KMoCl6 (R-3)

This crystal was built from NaMoCl6 (R-3) by replacing Na by K.

How was it computed?
PBEsol: plane-wave DFT (our DFT code), gave the structure
PET-OMat-S: machine-learned potential, relaxed for itself
v2-sregTM: meta-GGA DFT (VASP), at the PBEsol geometry

Computing times, on virtual CPUs of a shared AMD EPYC server
Method | k-points | One run
PBEsol (our DFT code) | 7×7×7 | 71 s on 1 CPU
v2-sregTM (VASP) | 7×7×7 | not given
r2SCAN (our DFT code) | 7×7×7 | 70 s on 1 CPU
PET-OMat-S | n/a | under 1 s on 1 CPU
PBEsol+DMFT (w2dynamics) | 6×6×6 | not given
One run is the wall time to compute the 8-atom cell from scratch, at fixed geometry with those k-points, plus any analysis of its bands, orbitals and charges, which differs between methods. DMFT's k-points and times are for primitive cells, which can have fewer atoms, and one run covers its bands and all the iterations of its loop.

PBEsol often misses the gap of magnetic compounds like this one. v2-sregTM is a simplified and regularised form of Tao and Mo's meta-GGA. Bulk KMoCl6 was computed with parallel spins. At its relaxed geometry under PBEsol, the lower of two antiparallel starts ends within 15 meV per magnetic atom, so the true order is left open.

What does the calculation predict?
Formation energy (eV/atom): PBEsol gives −1.174, PET-OMat-S gives −1.332
Spin moment per atom (μB): PBEsol gives 0.12, v2-sregTM gives 0.12
Volume per atom (Å³): PBEsol gives 28.03, PET-OMat-S gives 31.30
Bulk modulus (GPa): PBEsol gives 10, PET-OMat-S gives 6

It has no band gap in PBEsol, and the states at the Fermi level are mainly Mo d and Cl p. LDA in the program VASP disagrees on the volume per atom, giving 25.04 Å³. The hybrid HSE06 in our DFT code has no result, as its electronic state failed the program's own checks. The hybrid HSE06 in the program VASP has no result, as it failed a test of convergence. Dynamical mean-field theory (PBEsol+DMFT in w2dynamics; U = 3.7 eV and J = 0.53 eV on Mo d; a static U of 4 eV on Cl p) describes the paramagnet at 600 K. Such results depend on U and J, and some true Mott insulators stay metals. The paramagnet is a metal whose quasiparticles are damped, so its mass enhancement is rough. It has a mass enhancement of 1.8 and unscreened d moments of up to 0.9 μB.

What is known of its stability?
At 0 K, PBEsol finds no imaginary vibration at the zone centre, though r2SCAN in our DFT code finds it unstable, with imaginary vibration at the zone centre (down to 319i cm⁻¹).

Where are the atoms?
data_KMoCl6
_symmetry_space_group_name_H-M 'R-3'
_symmetry_Int_Tables_number 148
_cell_length_a 6.557
_cell_length_b 6.557
_cell_length_c 18.066
_cell_angle_alpha 90
_cell_angle_beta 90
_cell_angle_gamma 120
loop_
_atom_site_label
_atom_site_fract_x
_atom_site_fract_y
_atom_site_fract_z
K1 0 0 0
Cl1 0.0128 0.4212 0.093
Mo1 0 0 0.5